Relaxed structures: WVC2

Biaxial strain was applied to WVC2 in the (001) plane. Positive strain is tensile. Indices refer to the conventional cell of the ordered crystal (Pmm2). On the hexagonal axes of the simpler crystal in which V and W aren't told apart, (001) is of the type {10-10}. The atoms and the rest of the lattice relaxed, so that the only stress is the imposed one.

WVC2 (Pmm2), +1% biaxial strain in the (001) plane, relaxed in PBEsol (GPAW):
{"group": "Pmm2", "cell": {"a": 2.788, "b": 2.883, "c": 4.899}, "sites": [["C", "1a", 0, 0, 0.6615], ["C", "1b", 0, 0.5, 0.1708], ["V", "1d", 0.5, 0.5, 0.5027], ["W", "1c", 0.5, 0, 0.9984]]}

WVC2 (Pmm2), +2% biaxial strain in the (001) plane, relaxed in PBEsol (GPAW):
{"group": "Pmm2", "cell": {"a": 2.815, "b": 2.911, "c": 4.864}, "sites": [["C", "1a", 0, 0, 0.6614], ["C", "1b", 0, 0.5, 0.1695], ["V", "1d", 0.5, 0.5, 0.5032], ["W", "1c", 0.5, 0, 0.9993]]}

WVC2 (Pmm2), +3% biaxial strain in the (001) plane, relaxed in PBEsol (GPAW):
{"group": "Pmm2", "cell": {"a": 2.843, "b": 2.94, "c": 4.828}, "sites": [["C", "1a", 0, 0, 0.6614], ["C", "1b", 0, 0.5, 0.1683], ["V", "1d", 0.5, 0.5, 0.5036], ["W", "1c", 0.5, 0, 0]]}

WVC2 (Pmm2), +3% biaxial strain in the (001) plane, other dimensions held, relaxed in PBEsol (GPAW):
{"group": "Pmm2", "cell": {"a": 2.843, "b": 2.94, "c": 4.934}, "sites": [["C", "1a", 0, 0, 0.6635], ["C", "1b", 0, 0.5, 0.1681], ["V", "1d", 0.5, 0.5, 0.5031], ["W", "1c", 0.5, 0, 0.9987]]}
